Relaxed structures: Ta2W2MoS10

One point defect at a time was put into a sheet of Ta2W2MoS10: S vacancy (next to 1 Ta and 2 W); Ta-on-W antisite (site 1 of 2); Ta vacancy (site 1 of 2). The perfect cell has 30 atoms. Its lattice was held, and the atoms relaxed.

A sheet of Ta2W2MoS10, relaxed in r2SCAN:
30
Lattice="14.1586 -0.0013 0 -0.7439 6.4507 0 0 0 16.1894" pbc="T T F"
S 1.82 0.21 6.548
S 4.382 2.139 6.525
S 10.169 2.807 6.515
S 1.448 3.435 6.548
S 4.01 5.365 6.525
S 9.797 6.032 6.515
S 7.427 0.857 6.575
S 13.073 1.508 6.552
S 7.055 4.082 6.575
S 12.701 4.733 6.552
W 0.01 0.001 8.095
Ta 5.484 0.632 8.095
W 11.227 1.295 8.095
Mo 2.538 1.927 8.095
Ta 8.349 2.597 8.095
W -0.362 3.226 8.095
Ta 5.112 3.858 8.095
W 10.855 4.52 8.095
Mo 2.166 5.152 8.095
Ta 7.977 5.822 8.095
S 1.82 0.21 9.642
S 7.427 0.857 9.615
S 13.073 1.508 9.637
S 1.448 3.435 9.642
S 7.055 4.082 9.615
S 12.701 4.733 9.637
S 4.382 2.139 9.665
S 10.169 2.807 9.675
S 4.01 5.365 9.665
S 9.797 6.032 9.675

A sheet of Ta2W2MoS10, relaxed in PBEsol:
30
Lattice="13.9918 -0.0007 0 -0.7349 6.3726 0 0 0 16.1894" pbc="T T F"
S 1.805 0.208 6.542
S 12.921 1.49 6.544
S 4.324 2.113 6.518
S 10.049 2.773 6.514
S 1.437 3.394 6.542
S 12.554 4.676 6.544
S 3.957 5.299 6.518
S 9.681 5.96 6.514
S 7.343 0.847 6.566
S 6.976 4.033 6.566
W 0.012 0.001 8.095
Ta 5.425 0.626 8.095
W 11.096 1.28 8.095
Mo 2.511 1.904 8.095
Ta 8.228 2.563 8.095
W -0.356 3.188 8.095
Ta 5.057 3.812 8.095
W 10.729 4.466 8.095
Mo 2.143 5.09 8.095
Ta 7.861 5.75 8.095
S 1.805 0.208 9.648
S 7.343 0.847 9.624
S 12.921 1.49 9.646
S 1.437 3.394 9.648
S 6.976 4.033 9.624
S 12.554 4.676 9.646
S 4.324 2.113 9.672
S 10.049 2.773 9.676
S 3.957 5.299 9.672
S 9.681 5.96 9.676

A neutral S vacancy (next to 1 Ta and 2 W) in a sheet of Ta2W2MoS10, 30-atom cell, relaxed in r2SCAN:
29
Lattice="14.1586 -0.0013 0 -0.7439 6.4507 0 0 0 16.1894" pbc="T T F"
S 10.147 2.804 6.395
S 13.073 1.501 6.522
S 12.7 4.739 6.522
S 9.826 6.035 6.472
S 1.822 0.21 6.598
S 7.437 0.891 6.582
S 4.398 2.14 6.591
S 1.466 3.437 6.586
S 7.072 4.051 6.581
S 4.025 5.368 6.58
W 11.19 1.356 8.005
W 10.833 4.451 8.005
Ta 5.515 0.626 8.148
Mo 2.534 1.925 8.146
Ta 8.435 2.607 8.101
W 13.761 3.221 8.08
Ta 5.14 3.871 8.147
Mo 2.165 5.153 8.144
Ta 7.983 5.823 8.05
W 13.387 6.446 8.104
S 7.512 0.895 9.622
S 12.963 1.542 9.606
S 7.146 4.064 9.621
S 12.602 4.675 9.606
S 9.794 6.031 9.576
S 1.774 0.204 9.673
S 4.397 2.141 9.708
S 1.405 3.431 9.664
S 4.026 5.367 9.717

A neutral S vacancy (next to 1 Ta and 2 W) in a sheet of Ta2W2MoS10, 30-atom cell, relaxed in PBEsol:
29
Lattice="13.9918 -0.0007 0 -0.7349 6.3726 0 0 0 16.1894" pbc="T T F"
S 10.023 2.77 6.406
S 12.925 1.481 6.513
S 12.555 4.686 6.513
S 9.711 5.963 6.467
S 1.808 0.209 6.59
S 7.351 0.885 6.576
S 4.34 2.114 6.583
S 1.457 3.397 6.577
S 6.992 3.998 6.575
S 3.973 5.302 6.572
W 11.065 1.335 8.002
W 10.711 4.405 8.002
Ta 7.867 5.75 8.049
Ta 5.452 0.621 8.149
Mo 2.509 1.903 8.145
Ta 8.301 2.571 8.112
W 13.604 3.183 8.078
Ta 5.083 3.823 8.147
Mo 2.143 5.091 8.141
W 13.236 6.369 8.105
S 7.423 0.879 9.634
S 12.816 1.524 9.612
S 7.06 4.02 9.633
S 12.459 4.62 9.612
S 9.683 5.959 9.575
S 1.761 0.202 9.678
S 4.335 2.115 9.715
S 1.394 3.391 9.668
S 3.97 5.301 9.721

A neutral Ta-on-W antisite (site 1 of 2) in a sheet of Ta2W2MoS10, 30-atom cell, relaxed in r2SCAN:
30
Lattice="14.1586 -0.0013 0 -0.7439 6.4507 0 0 0 16.1894" pbc="T T F"
S 1.839 0.205 6.55
S 13.136 1.515 6.535
S 4.385 2.136 6.521
S 10.13 2.812 6.523
S 7.012 4.077 6.546
S 4.02 5.37 6.521
S 9.76 6.018 6.522
S 7.446 0.858 6.581
S 1.468 3.444 6.552
S 12.697 4.732 6.56
Ta 5.484 0.635 8.095
Ta 11.284 1.3 8.095
Mo 2.55 1.926 8.095
Ta 8.287 2.647 8.095
W -0.345 3.243 8.095
Ta 5.097 3.854 8.095
W 10.83 4.518 8.095
Mo 2.188 5.157 8.095
Ta 7.93 5.759 8.095
W -0.713 6.44 8.095
S 1.839 0.205 9.64
S 7.446 0.858 9.609
S 1.468 3.444 9.638
S 7.012 4.077 9.644
S 12.697 4.732 9.63
S 13.136 1.515 9.655
S 4.385 2.136 9.669
S 10.13 2.812 9.667
S 4.02 5.37 9.669
S 9.76 6.018 9.668

A neutral Ta-on-W antisite (site 1 of 2) in a sheet of Ta2W2MoS10, 30-atom cell, relaxed in PBEsol:
30
Lattice="13.9918 -0.0007 0 -0.7349 6.3726 0 0 0 16.1894" pbc="T T F"
S 1.824 0.204 6.541
S 12.982 1.497 6.527
S 4.328 2.111 6.516
S 10.008 2.782 6.524
S 1.458 3.403 6.547
S 6.942 4.029 6.533
S 3.967 5.303 6.514
S 9.644 5.941 6.523
S 7.352 0.848 6.564
S 12.554 4.676 6.551
Ta 5.431 0.627 8.095
Ta 11.145 1.284 8.095
Mo 2.522 1.901 8.095
Ta 8.162 2.598 8.095
W -0.338 3.202 8.095
Ta 5.046 3.81 8.095
W 10.712 4.465 8.095
Mo 2.164 5.097 8.095
Ta 7.803 5.701 8.095
W -0.7 6.364 8.095
S 1.824 0.204 9.649
S 7.352 0.848 9.626
S 1.458 3.403 9.643
S 12.554 4.676 9.639
S 12.982 1.497 9.663
S 4.328 2.111 9.673
S 10.008 2.782 9.666
S 6.942 4.029 9.657
S 3.967 5.303 9.676
S 9.644 5.941 9.667

A neutral Ta vacancy (site 1 of 2) in a sheet of Ta2W2MoS10, 30-atom cell, relaxed in r2SCAN:
29
Lattice="14.1586 -0.0013 0 -0.7439 6.4507 0 0 0 16.1894" pbc="T T F"
S 1.832 0.216 6.543
S 13.111 1.508 6.54
S 4.389 2.14 6.531
S 1.457 3.431 6.542
S 12.742 4.742 6.542
S 3.98 5.361 6.538
S 7.374 0.768 6.553
S 10.235 2.816 6.554
S 6.983 4.155 6.553
S 9.773 6.029 6.578
W 0.033 0.007 8.095
Ta 5.48 0.63 8.095
W 11.299 1.348 8.095
Mo 2.535 1.928 8.095
W -0.34 3.225 8.095
Ta 5.108 3.859 8.095
W 10.939 4.486 8.095
Mo 2.152 5.149 8.095
Ta 7.823 5.804 8.095
S 1.832 0.216 9.647
S 7.374 0.768 9.637
S 13.111 1.508 9.65
S 10.235 2.816 9.636
S 1.457 3.431 9.648
S 6.983 4.155 9.637
S 12.742 4.742 9.648
S 9.773 6.029 9.612
S 4.389 2.14 9.659
S 3.98 5.361 9.652

A neutral Ta vacancy (site 1 of 2) in a sheet of Ta2W2MoS10, 30-atom cell, relaxed in PBEsol:
29
Lattice="13.9918 -0.0007 0 -0.7349 6.3726 0 0 0 16.1894" pbc="T T F"
S 1.814 0.214 6.54
S 7.31 0.764 6.539
S 12.948 1.494 6.532
S 4.342 2.115 6.533
S 1.446 3.391 6.539
S 6.924 4.105 6.539
S 12.584 4.68 6.534
S 3.936 5.297 6.525
S 10.049 2.774 6.579
S 9.666 5.958 6.56
W 0.026 0.006 8.095
Ta 5.435 0.614 8.095
W 11.15 1.315 8.095
Mo 2.512 1.905 8.095
W -0.342 3.186 8.095
Ta 5.065 3.826 8.095
W 10.791 4.444 8.095
Mo 2.134 5.088 8.095
Ta 7.75 5.736 8.095
S 10.049 2.774 9.611
S 9.666 5.958 9.63
S 1.814 0.214 9.65
S 7.31 0.764 9.651
S 12.948 1.494 9.658
S 4.342 2.115 9.657
S 1.446 3.391 9.651
S 6.924 4.105 9.651
S 12.584 4.68 9.656
S 3.936 5.297 9.665
